Relaxed structures from a DFT study of interstitial Au in ZnO (P63mc)

They can include metastable forms and reference structures, such as a clean host or a free molecule. Learned potentials proposed many of the starting structures, and made any amorphous part.

A periodic cell (AuO36Zn36, charge +2, net moment 1 μB), relaxed in DD-RSH-CAM:
73
Lattice="9.7064 0 0 4.8532 8.406 0 0 0 10.4233" pbc="T T T"
Au 13.844 7.188 0.99
O 6.328 7.422 1.944
O 6.499 1.838 1.96
O 3.227 1.851 1.961
O 9.686 1.867 1.959
O 4.892 4.664 2.002
O 8.097 4.669 1.957
O 11.357 4.716 1.967
O 9.721 7.462 1.964
Zn 4.856 0.939 2.573
Zn 1.599 0.966 2.579
Zn 3.242 3.721 2.582
Zn 6.515 3.687 2.572
Zn 9.736 3.753 2.554
Zn 8.142 6.501 2.564
Zn 11.263 6.511 2.73
O 12.994 7.5 2.713
Zn 8.091 1.074 2.771
Zn 5.123 6.242 3.101
O 1.632 0.942 4.54
O 4.846 0.957 4.538
O 6.467 3.778 4.545
O 9.708 3.77 4.521
O 8.054 6.557 4.516
O 3.252 3.741 4.555
O 8.094 1.024 4.746
O 11.284 6.537 4.707
O 4.91 6.51 4.943
Zn 12.922 7.515 5.131
Zn 3.241 1.881 5.192
Zn 6.413 1.923 5.19
Zn 9.775 1.937 5.18
Zn 11.333 4.631 5.178
Zn 8.098 4.684 5.184
Zn 9.654 7.518 5.17
Zn 4.848 4.545 5.321
Zn 6.565 7.557 5.289
O 9.79 1.928 7.14
O 11.343 4.614 7.144
O 9.653 7.519 7.136
O 3.252 1.891 7.166
O 6.412 1.937 7.15
O 8.107 4.68 7.168
O 6.531 7.524 7.241
O 4.859 4.642 7.261
O 12.911 7.519 7.274
Zn 8.104 1.149 7.544
Zn 4.917 6.533 7.537
Zn 11.181 6.457 7.565
Zn 1.651 0.993 7.823
Zn 4.847 0.958 7.811
Zn 3.231 3.724 7.847
Zn 6.503 3.761 7.845
Zn 9.721 3.758 7.828
Zn 8.117 6.527 7.817
Zn 12.754 7.627 9.263
O 8.107 1.065 9.601
O 11.286 6.511 9.634
O 4.925 6.574 9.668
O 4.889 0.938 9.791
O 1.649 0.971 9.802
O 9.752 3.749 9.796
O 3.27 3.758 9.82
O 6.513 3.751 9.812
O 8.159 6.527 9.796
Zn 6.617 7.524 10.263
Zn 3.278 1.889 10.415
Zn 6.505 1.875 10.402
Zn 9.715 1.884 10.394
Zn 4.902 4.628 10.392
Zn 8.139 4.661 10.41
Zn 11.358 4.697 10.407
Zn 9.764 7.484 10.405

A periodic cell (AuO36Zn36, charge +1), relaxed in DD-RSH-CAM:
73
Lattice="9.7064 0 0 4.8532 8.406 0 0 0 10.4233" pbc="T T T"
Zn 4.869 4.641 0.003
Au 13.61 7.099 0.9
O 9.705 1.842 1.96
O 3.244 1.87 1.953
O 6.507 1.851 1.962
O 4.914 4.658 2.022
O 8.121 4.659 1.959
O 11.353 4.696 1.96
O 6.518 7.435 2.016
O 9.747 7.461 1.957
Zn 9.74 3.724 2.539
Zn 1.637 0.922 2.573
Zn 4.862 0.935 2.553
Zn 3.26 3.734 2.575
Zn 6.529 3.708 2.589
Zn 8.149 6.513 2.585
Zn 8.1 1.038 2.739
Zn 11.251 6.49 2.733
O 12.942 7.484 2.706
Zn 5.131 6.385 2.954
O 1.647 0.934 4.549
O 4.847 0.951 4.525
O 9.709 3.748 4.514
O 3.261 3.729 4.551
O 6.487 3.766 4.56
O 8.082 6.528 4.557
O 8.097 1.011 4.736
O 11.275 6.514 4.73
O 4.91 6.52 4.845
Zn 12.927 7.494 5.108
Zn 3.247 1.875 5.198
Zn 6.413 1.915 5.173
Zn 9.785 1.915 5.166
Zn 11.335 4.601 5.164
Zn 8.113 4.669 5.203
Zn 9.649 7.518 5.17
Zn 4.86 4.592 5.265
Zn 6.556 7.525 5.265
O 6.381 1.941 7.135
O 9.788 1.92 7.131
O 11.325 4.582 7.128
O 9.604 7.523 7.132
O 3.23 1.878 7.175
O 4.835 4.656 7.218
O 8.097 4.671 7.189
O 6.481 7.505 7.218
O 12.862 7.525 7.264
Zn 8.089 1.16 7.505
Zn 11.135 6.434 7.504
Zn 4.861 6.54 7.63
Zn 1.632 0.956 7.834
Zn 4.83 0.953 7.814
Zn 3.229 3.722 7.834
Zn 9.708 3.742 7.847
Zn 6.468 3.771 7.835
Zn 8.064 6.532 7.835
Zn 12.543 7.715 9.253
O 8.054 1.139 9.542
O 11.143 6.483 9.54
O 4.876 6.534 9.652
O 1.62 0.936 9.809
O 4.87 0.937 9.794
O 9.732 3.733 9.811
O 3.245 3.751 9.809
O 6.478 3.77 9.803
O 8.075 6.533 9.803
Zn 3.239 1.879 10.409
Zn 6.472 1.908 10.41
Zn 9.685 1.85 10.396
Zn 8.116 4.667 10.412
Zn 11.34 4.716 10.395
Zn 6.516 7.49 10.422
Zn 9.686 7.47 10.406
